Relaxed structures: Ge3Si2

In Ge3Si2, every Ge atom was replaced by C or Sn. Each began in the structure of Ge3Si2, and the atoms and the lattice relaxed within its symmetry.

Ge3Si2 (I41/amd), relaxed in HISS (our DFT code):
{"group": "I4_1/amd", "origin": 2, "cell": {"a": 3.924, "c": 27.711}, "sites": [["Ge", "4b", 0, 0.25, 0.375], ["Ge", "8e", 0, 0.25, 0.1765], ["Si", "8e", 0, 0.25, 0.7739]]}

Ge3Si2 (I41/amd), relaxed in optB88-vdW (CP2K):
{"group": "I4_1/amd", "origin": 2, "cell": {"a": 3.997, "c": 28.237}, "sites": [["Ge", "4a", 0, 0.25, 0.875], ["Ge", "8e", 0, 0.25, 0.073], ["Si", "8e", 0, 0.25, 0.2734]]}

C3Si2 (I41/amd), relaxed in r2SCAN (our DFT code):
{"group": "I4_1/amd", "origin": 2, "cell": {"a": 2.797, "c": 23.894}, "sites": [["C", "4b", 0, 0.25, 0.375], ["C", "8e", 0, 0.25, 0.1615], ["Si", "8e", 0, 0.25, 0.7882]]}

C3Si2 (I41/amd), relaxed in PBEsol (our DFT code):
{"group": "I4_1/amd", "origin": 2, "cell": {"a": 2.778, "c": 23.964}, "sites": [["C", "4a", 0, 0.25, 0.875], ["C", "8e", 0, 0.25, 0.0891], ["Si", "8e", 0, 0.25, 0.2884]]}

C3Si2 (I41/amd), relaxed in HSE06 (our DFT code):
{"group": "I4_1/amd", "origin": 2, "cell": {"a": 2.78, "c": 23.867}, "sites": [["C", "4b", 0, 0.25, 0.375], ["C", "8e", 0, 0.25, 0.1611], ["Si", "8e", 0, 0.25, 0.7884]]}

C3Si2 (I41/amd), relaxed in HISS (our DFT code):
{"group": "I4_1/amd", "origin": 2, "cell": {"a": 2.768, "c": 23.732}, "sites": [["C", "4b", 0, 0.25, 0.375], ["C", "8e", 0, 0.25, 0.1612], ["Si", "8e", 0, 0.25, 0.7884]]}

C3Si2 (I41/amd), relaxed in optB88-vdW (CP2K):
{"group": "I4_1/amd", "origin": 2, "cell": {"a": 2.826, "c": 23.841}, "sites": [["C", "4b", 0, 0.25, 0.375], ["C", "8e", 0, 0.25, 0.162], ["Si", "8e", 0, 0.25, 0.788]]}

Sn3Si2 (I41/amd), relaxed in PBEsol (our DFT code):
{"group": "I4_1/amd", "origin": 2, "cell": {"a": 4.291, "c": 30.679}, "sites": [["Si", "8e", 0, 0.25, 0.2697], ["Sn", "4a", 0, 0.25, 0.875], ["Sn", "8e", 0, 0.25, 0.068]]}

Sn3Si2 (I41/amd), relaxed in HSE06 (our DFT code):
{"group": "I4_1/amd", "origin": 2, "cell": {"a": 4.296, "c": 30.791}, "sites": [["Si", "8e", 0, 0.25, 0.7701], ["Sn", "4b", 0, 0.25, 0.375], ["Sn", "8e", 0, 0.25, 0.1817]]}

Sn3Si2 (I41/amd), relaxed in HISS (our DFT code):
{"group": "I4_1/amd", "origin": 2, "cell": {"a": 4.274, "c": 30.608}, "sites": [["Si", "8e", 0, 0.25, 0.2702], ["Sn", "4a", 0, 0.25, 0.875], ["Sn", "8e", 0, 0.25, 0.0685]]}

Sn3Si2 (I41/amd), relaxed in optB88-vdW (CP2K):
{"group": "I4_1/amd", "origin": 2, "cell": {"a": 4.363, "c": 31.234}, "sites": [["Si", "8e", 0, 0.25, 0.7698], ["Sn", "4b", 0, 0.25, 0.375], ["Sn", "8e", 0, 0.25, 0.1818]]}
